Relaxed structures: LaAl2Ge2

In LaAl2Ge2, every Ge atom was replaced by Zn, Ga or Pb. Each began in the structure of LaAl2Ge2, and the atoms and the lattice relaxed within its symmetry.

LaAl2Ge2 (P-3m1), relaxed in PBE (VASP):
{"group": "P-3m1", "cell": {"a": 4.329, "c": 7.016}, "sites": [["Al", "2d", "1/3", "2/3", 0.6387], ["Ge", "2d", "1/3", "2/3", 0.2706], ["La", "1a", 0, 0, 0]]}

LaAl2Ge2 (P-3m1), relaxed in TPSS (VASP):
{"group": "P-3m1", "cell": {"a": 4.306, "c": 7.009}, "sites": [["Al", "2d", "1/3", "2/3", 0.6382], ["Ge", "2d", "1/3", "2/3", 0.2704], ["La", "1a", 0, 0, 0]]}

LaAl2Ge2 (P-3m1), relaxed in PBE+D3(BJ) (CP2K):
{"group": "P-3m1", "cell": {"a": 4.287, "c": 6.974}, "sites": [["Al", "2d", "1/3", "2/3", 0.6383], ["Ge", "2d", "1/3", "2/3", 0.2713], ["La", "1a", 0, 0, 0]]}

LaAl2Zn2 (P-3m1), unstable to distortion according to a learned potential, relaxed in PBE+D3(BJ) (CP2K):
{"group": "P-3m1", "cell": {"a": 4.269, "c": 6.998}, "sites": [["Al", "2d", "1/3", "2/3", 0.6326], ["La", "1a", 0, 0, 0], ["Zn", "2d", "1/3", "2/3", 0.2714]]}

LaAl2Ga2 (P-3m1), unstable to distortion according to a learned potential, relaxed in PBE+D3(BJ) (CP2K):
{"group": "P-3m1", "cell": {"a": 4.269, "c": 7.095}, "sites": [["Al", "2d", "1/3", "2/3", 0.6356], ["Ga", "2d", "1/3", "2/3", 0.2637], ["La", "1a", 0, 0, 0]]}

LaAl2Pb2 (P-3m1), relaxed in PBE (VASP):
{"group": "P-3m1", "cell": {"a": 4.943, "c": 6.848}, "sites": [["Al", "2d", "1/3", "2/3", 0.7392], ["La", "1a", 0, 0, 0], ["Pb", "2d", "1/3", "2/3", 0.3121]]}

LaAl2Pb2 (P-3m1), relaxed in PBEsol (Quantum ESPRESSO):
{"group": "P-3m1", "cell": {"a": 4.867, "c": 6.727}, "sites": [["Al", "2d", "1/3", "2/3", 0.7295], ["La", "1a", 0, 0, 0], ["Pb", "2d", "1/3", "2/3", 0.3032]]}

LaAl2Pb2 (P-3m1), relaxed in TPSS (VASP):
{"group": "P-3m1", "cell": {"a": 4.906, "c": 6.838}, "sites": [["Al", "2d", "1/3", "2/3", 0.7517], ["La", "1a", 0, 0, 0], ["Pb", "2d", "1/3", "2/3", 0.3195]]}

LaAl2Pb2 (P-3m1), relaxed in PBE+D3(BJ) (CP2K):
{"group": "P-3m1", "cell": {"a": 4.85, "c": 6.83}, "sites": [["Al", "2d", "1/3", "2/3", 0.736], ["La", "1a", 0, 0, 0], ["Pb", "2d", "1/3", "2/3", 0.3136]]}
